Crystal record: AgCu2AuSn2 (Cmcm)

The starting structure is that of CuAuSn (I4/mmm), with 1/2 of the Au replaced by Ag in one ordered arrangement.

r2SCAN: meta-GGA DFT (our DFT code), gave the structure
PBEsol: plane-wave DFT (our DFT code), relaxed for itself
PET-OMat-S: machine-learned potential, relaxed for itself
HISS: hybrid DFT (our DFT code), at the r2SCAN geometry

Computing times, on virtual CPUs of a shared AMD EPYC server
Method | k-points | One run
r2SCAN (our DFT code) | 6×6×5 | 91 s on 1 CPU
r2SCAN (GPAW) | 6×6×5 | not given
PBEsol (our DFT code) | 6×6×5 | 65 s on 1 CPU
r2SCAN+SOC (our DFT code) | 6×6×5 | 87 s on 4 CPUs
HSE06 (our DFT code) | 6×6×5 | 2.3 min on 8 CPUs
HISS (our DFT code) | 6×6×5 | 76 s on 8 CPUs
PET-OMat-S | n/a | under 1 s on 1 CPU
One run is the wall time to compute the 12-atom cell from scratch, at fixed geometry with those k-points, plus any analysis of its bands, orbitals and charges, which differs between methods.

HISS tends to make a metal's bands too wide and its moments too large, so a GGA is often nearer to measurement. HISS is a doubly range-separated hybrid on PBE, with exact exchange only at middle range. The density of states is a broadened average over interpolated bands, and can be 20% or more from the value at the Fermi level itself.

{"space_group": "Cmcm (No. 63)", "abc_angstrom": [5.842, 12.649, 5.911], "angles": [90, 90, 90], "sites": [["Cu", "8d", 0.25, 0.25, 0], ["Ag", "4c", 0, 0.1178, 0.75], ["Sn", "4c", 0, 0.4004, 0.25], ["Sn", "4c", 0, 0.1022, 0.25], ["Au", "4c", 0, 0.6197, 0.25]]}

Property | r2SCAN | PBEsol | PET-OMat-S | HISS
Formation energy (eV/atom) | 0.016 | −0.052 | −0.039 | n/a
Volume per atom (Å³) | 18.20 | 17.78 | 18.74 | n/a
Bulk modulus (GPa) | n/a | 99 | 82 | n/a
Density of states within 0.4 eV of E_F (states/eV per atom) | 0.30 | 0.31 | n/a | 0.25
Shear modulus (GPa) | n/a | 28 | 26 | n/a
Debye temperature from elasticity (K) | n/a | 210 | 205 | n/a
Highest phonon at Γ (cm⁻¹) | n/a | 203 | 187 | n/a

It has no band gap in r2SCAN. It has none in HSE06 or HISS either.

At 0 K, PBEsol finds a vibration that is very soft or unstable.